Relaxed structures: Pt2Cu2Al

One point defect at a time was put into Pt2Cu2Al: Al vacancy; Cu-on-Al antisite; Cu vacancy. The perfect cell has 35 atoms. Its lattice was held, and the atoms relaxed.

A neutral Al vacancy in Pt2Cu2Al (R-3m), 35-atom cell, relaxed in r2SCAN:
{"group": "R-3", "cell": {"a": 7.217, "c": 32.1}, "sites": [["Al", "18f", 0.0562, 0.2446, 0.1665], ["Cu", "6c", 0, 0, 0.1042], ["Cu", "18f", 0.0426, 0.2407, 0.7712], ["Cu", "18f", 0.0447, 0.2369, 0.5629], ["Pt", "6c", 0, 0, 0.2948], ["Pt", "18f", 0.0476, 0.2376, 0.3709], ["Pt", "18f", 0.0489, 0.2381, 0.9621]]}

A neutral Al vacancy in Pt2Cu2Al (R-3m), 35-atom cell, relaxed in PBEsol:
{"group": "R-3", "cell": {"a": 7.196, "c": 31.882}, "sites": [["Al", "18f", 0.0567, 0.2455, 0.1665], ["Cu", "6c", 0, 0, 0.1041], ["Cu", "18f", 0.0433, 0.2407, 0.7709], ["Cu", "18f", 0.0446, 0.2357, 0.5632], ["Pt", "6c", 0, 0, 0.2952], ["Pt", "18f", 0.0475, 0.2376, 0.3705], ["Pt", "18f", 0.0487, 0.2381, 0.9625]]}

A neutral Cu-on-Al antisite in Pt2Cu2Al (R-3m), 35-atom cell, relaxed in r2SCAN:
{"group": "R-3", "cell": {"a": 7.217, "c": 32.1}, "sites": [["Al", "18f", 0.0512, 0.2436, 0.1667], ["Cu", "3b", 0, 0, 0.5], ["Cu", "6c", 0, 0, 0.1043], ["Cu", "18f", 0.0467, 0.2387, 0.7709], ["Cu", "18f", 0.0471, 0.2371, 0.563], ["Pt", "6c", 0, 0, 0.2952], ["Pt", "18f", 0.0476, 0.238, 0.9621], ["Pt", "18f", 0.0477, 0.2382, 0.371]]}

A neutral Cu-on-Al antisite in Pt2Cu2Al (R-3m), 35-atom cell, relaxed in PBEsol:
{"group": "R-3", "cell": {"a": 7.196, "c": 31.882}, "sites": [["Al", "18f", 0.0515, 0.244, 0.1667], ["Cu", "3b", 0, 0, 0.5], ["Cu", "6c", 0, 0, 0.1041], ["Cu", "18f", 0.047, 0.2366, 0.5632], ["Cu", "18f", 0.0471, 0.2387, 0.7706], ["Pt", "6c", 0, 0, 0.2957], ["Pt", "18f", 0.0475, 0.238, 0.9625], ["Pt", "18f", 0.0477, 0.2383, 0.3706]]}

A neutral Cu vacancy in Pt2Cu2Al (R-3m), 35-atom cell, relaxed in r2SCAN:
{"group": "R3", "cell": {"a": 7.217, "c": 32.1}, "sites": [["Al", "3a", 0, 0, 0.5], ["Al", "9b", 0.0448, 0.238, 0.1673], ["Al", "9b", 0.1414, 0.7145, 0.5006], ["Cu", "3a", 0, 0, 0.1045], ["Cu", "9b", 0.0477, 0.2382, 0.5627], ["Cu", "9b", 0.048, 0.2388, 0.7706], ["Cu", "9b", 0.1418, 0.7135, 0.8961], ["Cu", "9b", 0.1422, 0.7153, 0.1042], ["Pt", "3a", 0, 0, 0.2955], ["Pt", "3a", 0, 0, 0.7045], ["Pt", "9b", 0.0474, 0.2358, 0.9609], ["Pt", "9b", 0.0476, 0.2381, 0.3711], ["Pt", "9b", 0.1416, 0.7132, 0.2954], ["Pt", "9b", 0.1432, 0.7141, 0.7042]]}

A neutral Cu vacancy in Pt2Cu2Al (R-3m), 35-atom cell, relaxed in PBEsol:
{"group": "R3", "cell": {"a": 7.196, "c": 31.882}, "sites": [["Al", "3a", 0, 0, 0.4999], ["Al", "9b", 0.0453, 0.2381, 0.1672], ["Al", "9b", 0.1421, 0.7143, 0.501], ["Cu", "3a", 0, 0, 0.1041], ["Cu", "9b", 0.047, 0.2374, 0.563], ["Cu", "9b", 0.048, 0.2387, 0.7703], ["Cu", "9b", 0.1416, 0.7146, 0.1039], ["Cu", "9b", 0.1425, 0.7135, 0.8964], ["Pt", "3a", 0, 0, 0.2961], ["Pt", "3a", 0, 0, 0.7041], ["Pt", "9b", 0.0474, 0.2357, 0.9614], ["Pt", "9b", 0.0474, 0.2381, 0.3706], ["Pt", "9b", 0.1417, 0.7132, 0.2959], ["Pt", "9b", 0.1432, 0.7141, 0.7037]]}
